Relaxed structures: Rh2Al5

In Rh2Al5, one Rh atom in 8 (12-fold site) was replaced by Mg, Mo or W. All runs used one cell of 28 atoms, in which the atoms and the lattice relaxed.

Mg substituting for Rh (12-fold site) in Rh2Al5 (P63/mmc), 1 in 8, relaxed in r2SCAN:
{"group": "Amm2", "cell": {"a": 7.901, "b": 7.88, "c": 13.878}, "sites": [["Al", "2a", 0, 0, 0.4747], ["Al", "2b", 0.5, 0, 0.5248], ["Al", "4c", 0.1851, 0, 0.8127], ["Al", "4c", 0.2691, 0, 0.9969], ["Al", "4c", 0.3041, 0, 0.1956], ["Al", "4d", 0, 0.2126, 0.2649], ["Al", "4e", 0.5, 0.2105, 0.738], ["Al", "8f", 0.2012, 0.198, 0.5951], ["Al", "8f", 0.3044, 0.2057, 0.4033], ["Mg", "2a", 0, 0, 0.1079], ["Rh", "2a", 0, 0, 0.6697], ["Rh", "2b", 0.5, 0, 0.3316], ["Rh", "2b", 0.5, 0, 0.8681], ["Rh", "4d", 0, 0.1933, 0.9391], ["Rh", "4e", 0.5, 0.1959, 0.0677]]}

Mg substituting for Rh (12-fold site) in Rh2Al5 (P63/mmc), 1 in 8, relaxed in PBEsol:
{"group": "Amm2", "cell": {"a": 7.892, "b": 7.871, "c": 13.838}, "sites": [["Al", "2a", 0, 0, 0.4744], ["Al", "2b", 0.5, 0, 0.5266], ["Al", "4c", 0.1967, 0, 0.8037], ["Al", "4c", 0.2312, 0, 0.0032], ["Al", "4c", 0.3133, 0, 0.1887], ["Al", "4d", 0, 0.2088, 0.2628], ["Al", "4e", 0.5, 0.2102, 0.7342], ["Al", "8f", 0.1965, 0.2053, 0.5972], ["Al", "8f", 0.2977, 0.1977, 0.404], ["Mg", "2b", 0.5, 0, 0.8922], ["Rh", "2a", 0, 0, 0.1313], ["Rh", "2a", 0, 0, 0.668], ["Rh", "2b", 0.5, 0, 0.3307], ["Rh", "4d", 0, 0.1951, 0.9329], ["Rh", "4e", 0.5, 0.1923, 0.0606]]}

Mo substituting for Rh (12-fold site) in Rh2Al5 (P63/mmc), 1 in 8, relaxed in r2SCAN:
{"group": "Amm2", "cell": {"a": 7.918, "b": 7.886, "c": 13.729}, "sites": [["Al", "2a", 0, 0, 0.5285], ["Al", "2b", 0.5, 0, 0.4721], ["Al", "4c", 0.1892, 0, 0.1903], ["Al", "4c", 0.2578, 0, 0.0001], ["Al", "4c", 0.3034, 0, 0.8069], ["Al", "4d", 0, 0.2027, 0.7344], ["Al", "4e", 0.5, 0.2063, 0.2633], ["Al", "8f", 0.1908, 0.2109, 0.4043], ["Al", "8f", 0.3094, 0.2097, 0.596], ["Mo", "2a", 0, 0, 0.8783], ["Rh", "2a", 0, 0, 0.3319], ["Rh", "2b", 0.5, 0, 0.1277], ["Rh", "2b", 0.5, 0, 0.67], ["Rh", "4d", 0, 0.1942, 0.0653], ["Rh", "4e", 0.5, 0.1988, 0.9349]]}

Mo substituting for Rh (12-fold site) in Rh2Al5 (P63/mmc), 1 in 8, relaxed in PBEsol:
{"group": "Amm2", "cell": {"a": 7.896, "b": 7.875, "c": 13.695}, "sites": [["Al", "2a", 0, 0, 0.4706], ["Al", "2b", 0.5, 0, 0.5292], ["Al", "4c", 0.1905, 0, 0.8086], ["Al", "4c", 0.2575, 0, 0.9998], ["Al", "4c", 0.3027, 0, 0.194], ["Al", "4d", 0, 0.2011, 0.2663], ["Al", "4e", 0.5, 0.2046, 0.7359], ["Al", "8f", 0.1915, 0.2107, 0.5964], ["Al", "8f", 0.3082, 0.209, 0.4034], ["Mo", "2a", 0, 0, 0.1215], ["Rh", "2a", 0, 0, 0.6677], ["Rh", "2b", 0.5, 0, 0.3304], ["Rh", "2b", 0.5, 0, 0.8729], ["Rh", "4d", 0, 0.1929, 0.9352], ["Rh", "4e", 0.5, 0.1976, 0.0643]]}

W substituting for Rh (12-fold site) in Rh2Al5 (P63/mmc), 1 in 8, relaxed in r2SCAN:
{"group": "Amm2", "cell": {"a": 7.921, "b": 7.898, "c": 13.722}, "sites": [["Al", "2a", 0, 0, 0.5282], ["Al", "2b", 0.5, 0, 0.4723], ["Al", "4c", 0.1894, 0, 0.1905], ["Al", "4c", 0.259, 0, 0.0001], ["Al", "4c", 0.3041, 0, 0.8071], ["Al", "4d", 0, 0.2038, 0.7342], ["Al", "4e", 0.5, 0.2063, 0.2633], ["Al", "8f", 0.1906, 0.2114, 0.4041], ["Al", "8f", 0.3095, 0.2098, 0.596], ["Rh", "2a", 0, 0, 0.3319], ["Rh", "2b", 0.5, 0, 0.1279], ["Rh", "2b", 0.5, 0, 0.67], ["Rh", "4d", 0, 0.1942, 0.0649], ["Rh", "4e", 0.5, 0.1994, 0.9349], ["W", "2a", 0, 0, 0.8787]]}

W substituting for Rh (12-fold site) in Rh2Al5 (P63/mmc), 1 in 8, relaxed in PBEsol:
{"group": "Amm2", "cell": {"a": 7.9, "b": 7.887, "c": 13.691}, "sites": [["Al", "2a", 0, 0, 0.5291], ["Al", "2b", 0.5, 0, 0.4711], ["Al", "4c", 0.1907, 0, 0.1916], ["Al", "4c", 0.2591, 0, 0.0003], ["Al", "4c", 0.3034, 0, 0.8061], ["Al", "4d", 0, 0.2023, 0.7335], ["Al", "4e", 0.5, 0.2047, 0.2641], ["Al", "8f", 0.1916, 0.2109, 0.4034], ["Al", "8f", 0.3082, 0.209, 0.5966], ["Rh", "2a", 0, 0, 0.3323], ["Rh", "2b", 0.5, 0, 0.1273], ["Rh", "2b", 0.5, 0, 0.6696], ["Rh", "4d", 0, 0.1928, 0.0643], ["Rh", "4e", 0.5, 0.1982, 0.9357], ["W", "2a", 0, 0, 0.8791]]}
